Relaxed structures: Hf3Se2

Sheets with different numbers of (001) layers were taken from layered Hf3Se2, stacked as in the bulk. Each sheet stands free in vacuum, and its atoms and in-plane lattice relaxed.

Hf3Se2 (I4/mmm), relaxed in rVV10 (our DFT code):
{"group": "I4/mmm", "cell": {"a": 3.58, "c": 17.153}, "sites": [["Hf", "2a", 0, 0, 0], ["Hf", "4e", 0, 0, 0.3944], ["Se", "4e", 0, 0, 0.1696]]}

Hf3Se2 (I4/mmm), relaxed in optB88-vdW (CP2K):
{"group": "I4/mmm", "cell": {"a": 3.566, "c": 17.187}, "sites": [["Hf", "2a", 0, 0, 0], ["Hf", "4e", 0, 0, 0.3952], ["Se", "4e", 0, 0, 0.1679]]}

A sheet of Hf3Se2 (I4/mmm), 1 layer, relaxed in r2SCAN+D3(BJ) (our DFT code):
5
Lattice="3.5335 0 0 0 3.5335 0 0 0 18.8182" pbc="T T F"
Se 0 0 6.544
Hf 1.767 1.767 7.619
Hf 0 0 9.409
Hf 1.767 1.767 11.199
Se 0 0 12.274

A sheet of Hf3Se2 (I4/mmm), 1 layer, relaxed in rVV10 (our DFT code):
5
Lattice="3.5725 0 0 0 3.5725 0 0 0 18.8182" pbc="T T F"
Se 0 0 6.489
Hf 1.786 1.786 7.613
Hf 0 0 9.409
Hf 1.786 1.786 11.205
Se 0 0 12.329

A sheet of Hf3Se2 (I4/mmm), 1 layer, relaxed in optB88-vdW (CP2K):
5
Lattice="3.5581 0 0 0 3.5581 0 0 0 18.8182" pbc="T T F"
Se 0 0 6.517
Hf 1.779 1.779 7.625
Hf 0 0 9.409
Hf 1.779 1.779 11.194
Se 0 0 12.302

A sheet of Hf3Se2 (I4/mmm), 2 layers, relaxed in r2SCAN+D3(BJ) (our DFT code):
10
Lattice="3.5345 0 0 0 3.5345 0 0 0 27.3935" pbc="T T F"
Se 0 0 6.629
Hf 1.767 1.767 7.706
Hf 0 0 9.493
Hf 1.767 1.767 11.303
Se 0 0 12.346
Se 1.767 1.767 15.048
Hf 0 0 16.09
Hf 1.767 1.767 17.901
Hf 0 0 19.688
Se 1.767 1.767 20.765

A sheet of Hf3Se2 (I4/mmm), 2 layers, relaxed in rVV10 (our DFT code):
10
Lattice="3.5752 0 0 0 3.5752 0 0 0 27.3935" pbc="T T F"
Se 0 0 6.477
Hf 1.788 1.788 7.603
Hf 0 0 9.396
Hf 1.788 1.788 11.21
Se 0 0 12.31
Se 1.788 1.788 15.083
Hf 0 0 16.183
Hf 1.788 1.788 17.997
Hf 0 0 19.791
Se 1.788 1.788 20.916

A sheet of Hf3Se2 (I4/mmm), 2 layers, relaxed in optB88-vdW (CP2K):
10
Lattice="3.5616 0 0 0 3.5616 0 0 0 27.3935" pbc="T T F"
Se 0 0 6.524
Hf 1.781 1.781 7.633
Hf 0 0 9.416
Hf 1.781 1.781 11.224
Se 0 0 12.304
Se 1.781 1.781 15.09
Hf 0 0 16.169
Hf 1.781 1.781 17.977
Hf 0 0 19.76
Se 1.781 1.781 20.87

A sheet of Hf3Se2 (I4/mmm), 3 layers, relaxed in r2SCAN+D3(BJ) (our DFT code):
15
Lattice="3.5352 0 0 0 3.5352 0 0 0 35.9688" pbc="T T F"
Se 0 0 6.712
Hf 1.768 1.768 7.789
Hf 0 0 9.575
Hf 1.768 1.768 11.385
Se 0 0 12.427
Se 1.768 1.768 15.133
Hf 0 0 16.179
Hf 1.768 1.768 17.984
Hf 0 0 19.79
Se 1.768 1.768 20.836
Se 0 0 23.542
Hf 1.768 1.768 24.583
Hf 0 0 26.394
Hf 1.768 1.768 28.18
Se 0 0 29.257

A sheet of Hf3Se2 (I4/mmm), 3 layers, relaxed in rVV10 (our DFT code):
15
Lattice="3.5767 0 0 0 3.5767 0 0 0 35.9688" pbc="T T F"
Se 0 0 6.465
Hf 1.788 1.788 7.59
Hf 0 0 9.382
Hf 1.788 1.788 11.196
Se 0 0 12.295
Se 1.788 1.788 15.071
Hf 0 0 16.174
Hf 1.788 1.788 17.984
Hf 0 0 19.795
Se 1.788 1.788 20.898
Se 0 0 23.674
Hf 1.788 1.788 24.773
Hf 0 0 26.586
Hf 1.788 1.788 28.379
Se 0 0 29.504

A sheet of Hf3Se2 (I4/mmm), 3 layers, relaxed in optB88-vdW (CP2K):
15
Lattice="3.5648 0 0 0 3.5648 0 0 0 35.9688" pbc="T T F"
Se 0 0 6.589
Hf 1.782 1.782 7.697
Hf 0 0 9.48
Hf 1.782 1.782 11.292
Se 0 0 12.362
Se 1.782 1.782 15.105
Hf 0 0 16.185
Hf 1.782 1.782 17.984
Hf 0 0 19.784
Se 1.782 1.782 20.864
Se 0 0 23.606
Hf 1.782 1.782 24.677
Hf 0 0 26.489
Hf 1.782 1.782 28.271
Se 0 0 29.379
